Computed properties of CaMg2Pd3 (P4/mmm)

This crystal was built from CaMg2Au3 (P4/mmm) by replacing Au by Ag, then replacing Ag by Pd.

Method
Structure relaxed by r2SCAN in our DFT code. Relaxed separately: the hybrid HSE06 (our DFT code), the machine-learned potential MACE-MPA-0 and optPBE-vdW (VASP).

Computing times, on virtual CPUs of a shared AMD EPYC server
Method | k-points | One run
r2SCAN (our DFT code) | 12×12×4 | 52 s on 1 CPU
optPBE-vdW (VASP) | 12×12×4 | not given
r2SCAN (our DFT code, second run) | 12×12×4 | 35 s on 1 CPU
HSE06 (our DFT code) | 10×10×3 | 35 s on 4 CPUs
MACE-MPA-0 | n/a | under 1 s on 1 CPU
One run is the wall time to compute the 6-atom cell from scratch, at fixed geometry with those k-points, plus any analysis of its bands, orbitals and charges, which differs between methods.

HSE06 tends to make a metal's bands too wide and its moments too large, so a GGA is often nearer to measurement. optPBE-vdW is a nonlocal van der Waals functional whose exchange was fitted to molecular dimers. The density of states is a broadened average over interpolated bands, and can be 20% or more from the value at the Fermi level itself.

Structure
data_CaMg2Pd3
_symmetry_space_group_name_H-M 'P4/mmm'
_symmetry_Int_Tables_number 123
_cell_length_a 3.256
_cell_length_b 3.256
_cell_length_c 9.919
_cell_angle_alpha 90
_cell_angle_beta 90
_cell_angle_gamma 90
loop_
_atom_site_label
_atom_site_fract_x
_atom_site_fract_y
_atom_site_fract_z
Mg1 0 0 0.3446
Ca1 0 0 0
Pd1 0.5 0.5 0.5
Pd2 0.5 0.5 0.1965

Properties
Property | r2SCAN | HSE06 | MACE-MPA-0 | optPBE-vdW
Formation energy (eV/atom) | −0.665 | −0.790 | −0.690 | −0.714
Volume per atom (Å³) | 17.53 | 17.84 | 17.96 | 18.07
Bulk modulus (GPa) | n/a | n/a | 72 | 77
Density of states at E_F (states/eV per atom) | 0.35 | 0.29 | n/a | 0.38
Highest phonon at Γ (cm⁻¹) | 286 | 274 | 254 | 274

It has no band gap in r2SCAN. It has none in HSE06 either. With 15×15×5 k-points in place of 12×12×4, r2SCAN gives a density of states at E_F of 0.38 states/eV per atom.

Stability
At 0 K, r2SCAN finds no imaginary vibration at the zone centre.